RbK2LuBr6 (R3)

RbK2LuBr6 was derived from RbK2LaBr6 (R3) by replacing La by Lu.

Method
We optimised the atoms and lattice with plane-wave r2SCAN in our DFT code, keeping the symmetry. For comparison we relaxed it with the hybrid HSE06 (VASP) and PBEsol (our DFT code).

Computing times, on virtual CPUs of a shared AMD EPYC server
Method | k-points | One run
r2SCAN (our DFT code) | 4×4×4 | 65 s on 1 CPU
PBEsol (our DFT code) | 4×4×4 | 29 s on 1 CPU
r2SCAN+SOC (our DFT code) | 4×4×4 | 80 s on 2 CPUs
B1WC (VASP) | 2×2×2 | not given
HSE06 (VASP) | 2×2×2 | not given
One run is the wall time to compute the 10-atom cell from scratch, at fixed geometry with those k-points, plus any analysis of its bands, orbitals and charges, which differs between methods. Semilocal runs correct the energies, forces and stresses of B1WC (VASP) and HSE06 (VASP) for a coarse k-mesh, and a single run's time leaves them out.

The formation energy's elemental references include the Br2 molecule. The HSE06 k-mesh is coarse, which can put its gap about 0.05 eV off.

Structure
{"space_group": "R3 (No. 146, hexagonal axes)", "abc_angstrom": [8.062, 8.062, 20.844], "angles": [90, 90, 120], "sites": [["K", "3a", 0, 0, 0.2061], ["K", "3a", 0, 0, 0.718], ["Br", "9b", 0.0671, 0.3639, 0.1071], ["Br", "9b", 0.0578, 0.6567, 0.2604], ["Rb", "3a", 0, 0, 0.0028], ["Lu", "3a", 0, 0, 0.5126]]}

K has 6 Br at 3.23 to 3.40 Å; Rb has 6 Br at 3.32 to 3.47 Å; Lu has 6 Br at 2.76 Å.

Properties
Band gap (eV): r2SCAN gives 5.22, HSE06 gives 5.68, PBEsol gives 4.52
Formation energy (eV/atom): r2SCAN gives −2.151, HSE06 gives −2.026, PBEsol gives −1.921
Volume per atom (Å³): r2SCAN gives 39.11, HSE06 gives 40.21, PBEsol gives 38.08
Mean static permittivity: r2SCAN gives 5.3, PBEsol gives 5.8
Bulk modulus (GPa): PBEsol gives 14
Harmonic-mean electron mass (m_e): r2SCAN gives 0.387, HSE06 gives 0.383, PBEsol gives 0.368

In r2SCAN the gap is nearly direct; the valence edge is mainly Br p.

Stability
At 0 K, r2SCAN finds no imaginary vibration at the zone centre.